Relaxed structures: RuAs4

Films of RuAs4 with (010) faces were cut to different thicknesses. Each has the bulk's composition, and bare surfaces. The in-plane lattice was held at the bulk's, and all atoms relaxed.

The (010) surface of RuAs4 (P21/c), 5.1 Å film, relaxed in r2SCAN (VASP):
10
Lattice="7.5136 0.0014 0 -0.8575 4.9768 0 0 0 17.5168" pbc="T T F"
As 3.381 3.81 6.228
As 5.772 0.421 7.198
As 0.53 3.717 7.72
As 3.931 2.153 7.909
Ru 2.597 4.832 8.42
Ru 6.354 4.833 9.097
As 0.174 2.153 9.608
As 4.287 3.718 9.797
As 2.016 0.421 10.319
As -0.376 3.809 11.289

The (010) surface of RuAs4 (P21/c), 5.1 Å film, relaxed in PBE (VASP):
10
Lattice="7.5701 -0.0001 0 -0.865 5.0103 0 0 0 17.5168" pbc="T T F"
As 3.342 3.841 6.227
As 5.813 0.415 7.179
As 0.564 3.749 7.7
As 3.979 2.163 7.908
Ru 2.632 4.863 8.446
Ru 6.417 4.863 9.07
As 0.194 2.163 9.609
As 4.349 3.749 9.817
As 2.028 0.415 10.337
As -0.443 3.841 11.29

The (010) surface of RuAs4 (P21/c), 7.6 Å film, relaxed in r2SCAN (VASP):
15
Lattice="7.5136 0.0014 0 -0.8575 4.9768 0 0 0 20.0625" pbc="T T F"
As 5.315 0.349 6.505
As 2.797 3.246 6.597
Ru 6.494 4.945 7.781
As 4.083 1.733 8.188
As 1.278 4.095 8.357
As 0.278 1.883 9.109
As 4.916 3.904 9.175
Ru 3.757 0.001 10.031
As 1.74 1.074 10.887
As 6.378 3.095 10.953
As 5.378 0.883 11.705
As 2.573 3.245 11.874
Ru 0.162 0.033 12.281
As 3.859 1.732 13.466
As 1.341 4.63 13.557

The (010) surface of RuAs4 (P21/c), 7.6 Å film, relaxed in PBE (VASP):
15
Lattice="7.5701 -0.0001 0 -0.865 5.0103 0 0 0 20.0625" pbc="T T F"
As 5.443 0.285 6.491
As 2.868 3.235 6.562
Ru 6.576 4.929 7.808
As 4.151 1.7 8.178
As 1.335 4.143 8.31
As 0.25 1.909 9.049
As 4.953 3.907 9.202
Ru 3.785 0 10.031
As 1.752 1.103 10.86
As 6.455 3.101 11.013
As 5.37 0.867 11.752
As 2.554 3.31 11.884
Ru 0.129 0.081 12.254
As 3.837 1.775 13.501
As 1.262 4.726 13.571

The (010) surface of RuAs4 (P21/c), 10.2 Å film, relaxed in r2SCAN (VASP):
20
Lattice="7.5136 0.0014 0 -0.8575 4.9768 0 0 0 22.6081" pbc="T T F"
As 5.306 0.452 6.518
As 2.808 3.335 6.598
Ru 7.357 0.061 7.774
As 4.058 1.806 8.201
As 1.292 4.157 8.381
As 0.336 1.92 9.145
As 4.92 3.974 9.151
Ru 3.753 0.015 10.083
As 6.369 3.157 10.867
As 1.696 1.037 10.991
As 5.453 1.037 11.617
As 2.612 3.156 11.741
Ru 7.51 0.016 12.525
As 4.093 1.921 13.463
As 1.163 3.974 13.457
As 5.049 4.158 14.227
As 0.301 1.806 14.407
Ru 3.6 0.06 14.835
As 6.565 3.336 16.01
As 1.55 0.452 16.09

The (010) surface of RuAs4 (P21/c), 10.2 Å film, relaxed in PBE (VASP):
20
Lattice="7.5701 -0.0001 0 -0.865 5.0103 0 0 0 22.6081" pbc="T T F"
As 5.387 0.426 6.483
As 2.841 3.352 6.547
Ru 7.419 0.037 7.764
As 4.086 1.8 8.177
As 1.314 4.214 8.343
As 0.326 1.943 9.1
As 4.929 4.009 9.138
Ru 3.769 0.028 10.075
As 6.413 3.193 10.871
As 1.692 1.04 10.981
As 5.477 1.04 11.627
As 2.628 3.193 11.737
Ru 7.554 0.028 12.533
As 4.111 1.943 13.508
As 1.144 4.009 13.47
As 5.099 4.214 14.265
As 0.301 1.8 14.431
Ru 3.634 0.037 14.844
As 1.602 0.426 16.125
As 6.626 3.352 16.062
